Crystal record: SrLu2Se4 (Fd-3m)

SrLu2Se4 was built from SrLu2O4 (Fd-3m) by replacing O by Se.

The geometry is from r2SCAN (our DFT code, 500 eV cutoff) under symmetry constraints. Single-point runs followed with the hybrid HSE06 (our DFT code). Values from PBEsol (our DFT code) and the machine-learned potential MACE-MPA-0 follow a separate relaxation.

Computing times, on virtual CPUs of a shared Intel Xeon server
Method | k-points | One run
r2SCAN (our DFT code) | 4×4×4 | 78 s on 2 CPUs
PBEsol (our DFT code) | 4×4×4 | 1.7 min on 1 CPU
r2SCAN+D4 (our DFT code) | 4×4×4 | 1.7 min on 2 CPUs
HSE06 (our DFT code) | 2×2×2 | 2 min on 2 CPUs
HSEsol (VASP) | 2×2×2 | not given
MACE-MPA-0 | n/a | under 1 s on 1 CPU
One run is the wall time to compute the 14-atom cell from scratch, at fixed geometry with those k-points, plus any analysis of its bands, orbitals and charges, which differs between methods.

The crystal is cubic (Fd-3m). Its primitive cell in extended XYZ format, in Å:
14
Lattice="0 6.0071 6.0071 6.0071 0 6.0071 6.0071 6.0071 0" pbc="T T T"
Se 10.696 10.696 10.696
Se 4.322 4.322 4.322
Se 4.322 7.692 7.692
Se 10.696 7.326 7.326
Se 7.326 7.326 10.696
Se 7.692 7.692 4.322
Se 7.692 4.322 7.692
Se 7.326 10.696 7.326
Sr 9.011 9.011 9.011
Sr 6.007 6.007 6.007
Lu 1.502 1.502 1.502
Lu 1.502 4.505 4.505
Lu 4.505 4.505 1.502
Lu 4.505 1.502 4.505

Sr has 4 Se at 2.92 Å; Lu has 6 Se at 2.83 Å.

At 0 K, r2SCAN finds no imaginary vibration at the zone centre.

Property | r2SCAN | HSE06 | PBEsol | MACE-MPA-0
Band gap (eV) | 2.76 | 3.29 | 2.21 | n/a
Formation energy (eV/atom) | −2.103 | n/a | −1.791 | −1.850
Volume per atom (Å³) | 30.97 | n/a | 30.13 | 31.22
Mean static permittivity | 11.9 | n/a | 13.1 | n/a
Bulk modulus (GPa) | n/a | n/a | 52 | 49
Harmonic-mean electron mass (m_e) | 0.491 | n/a | 0.462 | n/a
Long-wavelength refractive index | 2.26 | n/a | 2.42 | n/a

In r2SCAN the gap is nearly direct; the valence edge is mainly Se p; the conduction edge is mainly Lu d.